Relaxed structures: NaFeO2

In NaFeO2, a fraction x of the Na atoms was replaced by Li. Every composition used one cell of 12 atoms with 3 of these sites, and the atoms and the lattice relaxed.

NaFeO2 (R-3m), spin-polarized, not the ground state, relaxed in HSE06 (our DFT code):
{"group": "R-3m", "cell": {"a": 3.019, "c": 16.1}, "sites": [["Fe", "3b", 0, 0, 0.5], ["Na", "3a", 0, 0, 0], ["O", "6c", 0, 0, 0.2338]]}

NaFeO2 (R-3m), spin-polarized, not the ground state, relaxed in optPBE-vdW (VASP):
{"group": "R-3m", "cell": {"a": 3.055, "c": 16.213}, "sites": [["Fe", "3b", 0, 0, 0.5], ["Na", "3a", 0, 0, 0], ["O", "6c", 0, 0, 0.2352]]}

Na2LiFe3O6 (C2/m), spin-polarized, unstable to distortion according to a learned potential, relaxed in PBEsol (VASP) (doubtful):
{"group": "C2/m", "cell": {"a": 5.08, "b": 8.466, "c": 5.353, "beta": 107.87}, "sites": [["Fe", "2d", 0, 0.5, 0.5], ["Fe", "4h", 0, 0.1609, 0.5], ["Li", "2a", 0, 0, 0], ["Na", "4g", 0, 0.3319, 0], ["O", "4i", 0.2032, 0, 0.726], ["O", "8j", 0.2327, 0.3347, 0.6939]]}

Na2LiFe3O6 (C2/m), spin-polarized, unstable to distortion according to a learned potential, relaxed in r2SCAN (our DFT code):
{"group": "C2/m", "cell": {"a": 5.202, "b": 9.009, "c": 5.474, "beta": 108.31}, "sites": [["Fe", "2d", 0, 0.5, 0.5], ["Fe", "4h", 0, 0.1653, 0.5], ["Li", "2a", 0, 0, 0], ["Na", "4g", 0, 0.3327, 0], ["O", "4i", 0.2297, 0, 0.7147], ["O", "8j", 0.2394, 0.3369, 0.7094]]}

Na2LiFe3O6 (C2/m), spin-polarized, unstable to distortion according to a learned potential, relaxed in optPBE-vdW (VASP):
{"group": "C2/m", "cell": {"a": 5.259, "b": 9.082, "c": 5.524, "beta": 108.32}, "sites": [["Fe", "2d", 0, 0.5, 0.5], ["Fe", "4h", 0, 0.1639, 0.5], ["Li", "2a", 0, 0, 0], ["Na", "4g", 0, 0.3321, 0], ["O", "4i", 0.227, 0, 0.7209], ["O", "8j", 0.2394, 0.3389, 0.71]]}

NaLi2Fe3O6 (C2/m), spin-polarized, unstable to distortion according to a learned potential, relaxed in PBEsol (VASP) (doubtful):
{"group": "C2/m", "cell": {"a": 5.135, "b": 8.347, "c": 5.27, "beta": 109.75}, "sites": [["Fe", "2d", 0, 0.5, 0.5], ["Fe", "4h", 0, 0.1717, 0.5], ["Li", "4g", 0, 0.3316, 0], ["Na", "2a", 0, 0, 0], ["O", "4i", 0.2389, 0, 0.6968], ["O", "8j", 0.2068, 0.33, 0.7299]]}

NaLi2Fe3O6 (C2/m), spin-polarized, unstable to distortion according to a learned potential, relaxed in r2SCAN (our DFT code):
{"group": "C2/m", "cell": {"a": 5.158, "b": 8.943, "c": 5.305, "beta": 108.69}, "sites": [["Fe", "2d", 0, 0.5, 0.5], ["Fe", "4h", 0, 0.1677, 0.5], ["Li", "4g", 0, 0.3318, 0], ["Na", "2a", 0, 0, 0], ["O", "4i", 0.246, 0, 0.7162], ["O", "8j", 0.2355, 0.329, 0.7224]]}

LiFeO2 (C2/m), spin-polarized, relaxed in HSE06 (our DFT code):
{"group": "C2/m", "cell": {"a": 5.101, "b": 2.945, "c": 5.128, "beta": 109.4}, "sites": [["Fe", "2d", 0, 0.5, 0.5], ["Li", "2a", 0, 0, 0], ["O", "4i", 0.2432, 0, 0.7291]]}

LiFeO2 (C2/m), spin-polarized, relaxed in PBEsol (VASP) (doubtful):
{"group": "C2/m", "cell": {"a": 4.848, "b": 2.807, "c": 4.949, "beta": 109.07}, "sites": [["Fe", "2d", 0, 0.5, 0.5], ["Li", "2a", 0, 0, 0], ["O", "4i", 0.2407, 0, 0.7232]]}

LiFeO2 (C2/m), spin-polarized, relaxed in r2SCAN (our DFT code):
{"group": "C2/m", "cell": {"a": 5.103, "b": 2.946, "c": 5.126, "beta": 109.37}, "sites": [["Fe", "2d", 0, 0.5, 0.5], ["Li", "2a", 0, 0, 0], ["O", "4i", 0.2438, 0, 0.7315]]}
